Relaxed structures: FeMnNi3

In FeMnNi3, a fraction x of the Fe atoms was replaced by Pd. Every composition used one cell of 15 atoms with 3 of these sites, and the atoms and the lattice relaxed.

FeMnNi3 (Imm2), spin-polarized, relaxed in PBEsol:
{"group": "Imm2", "cell": {"a": 2.493, "b": 3.448, "c": 12.591}, "sites": [["Fe", "2b", 0, 0.5, 0.9963], ["Mn", "2b", 0, 0.5, 0.2029], ["Ni", "2b", 0, 0.5, 0.4014], ["Ni", "2b", 0, 0.5, 0.5991], ["Ni", "2b", 0, 0.5, 0.8004]]}

Fe2PdMn3Ni9 (Imm2), spin-polarized, relaxed in r2SCAN:
{"group": "Imm2", "cell": {"a": 3.386, "b": 7.948, "c": 13.047}, "sites": [["Fe", "4d", 0, 0.3328, 0.9952], ["Mn", "2a", 0, 0, 0.2024], ["Mn", "4d", 0, 0.3328, 0.2033], ["Ni", "2a", 0, 0, 0.4035], ["Ni", "2a", 0, 0, 0.5973], ["Ni", "2a", 0, 0, 0.8019], ["Ni", "4d", 0, 0.3241, 0.3999], ["Ni", "4d", 0, 0.3251, 0.5981], ["Ni", "4d", 0, 0.3361, 0.8025], ["Pd", "2a", 0, 0, 0.9969]]}

FePd2Mn3Ni9 (Imm2), spin-polarized, relaxed in r2SCAN:
{"group": "Imm2", "cell": {"a": 3.465, "b": 7.928, "c": 13.016}, "sites": [["Fe", "2a", 0, 0, 0.0048], ["Mn", "2a", 0, 0, 0.7975], ["Mn", "4d", 0, 0.334, 0.7973], ["Ni", "2a", 0, 0, 0.1965], ["Ni", "2a", 0, 0, 0.3981], ["Ni", "2a", 0, 0, 0.6051], ["Ni", "4d", 0, 0.3313, 0.1985], ["Ni", "4d", 0, 0.3394, 0.4003], ["Ni", "4d", 0, 0.3398, 0.6003], ["Pd", "4d", 0, 0.3293, 0.0026]]}

PdMnNi3 (Imm2), spin-polarized, relaxed in PBEsol:
{"group": "Imm2", "cell": {"a": 2.621, "b": 3.448, "c": 12.984}, "sites": [["Mn", "2b", 0, 0.5, 0.2026], ["Ni", "2b", 0, 0.5, 0.3926], ["Ni", "2b", 0, 0.5, 0.6071], ["Ni", "2b", 0, 0.5, 0.7996], ["Pd", "2b", 0, 0.5, 0.9981]]}

PdMnNi3 (Imm2), spin-polarized, relaxed in r2SCAN:
{"group": "Imm2", "cell": {"a": 2.667, "b": 3.455, "c": 13.196}, "sites": [["Mn", "2a", 0, 0, 0.202], ["Ni", "2a", 0, 0, 0.3917], ["Ni", "2a", 0, 0, 0.6052], ["Ni", "2a", 0, 0, 0.8036], ["Pd", "2a", 0, 0, 0.9975]]}
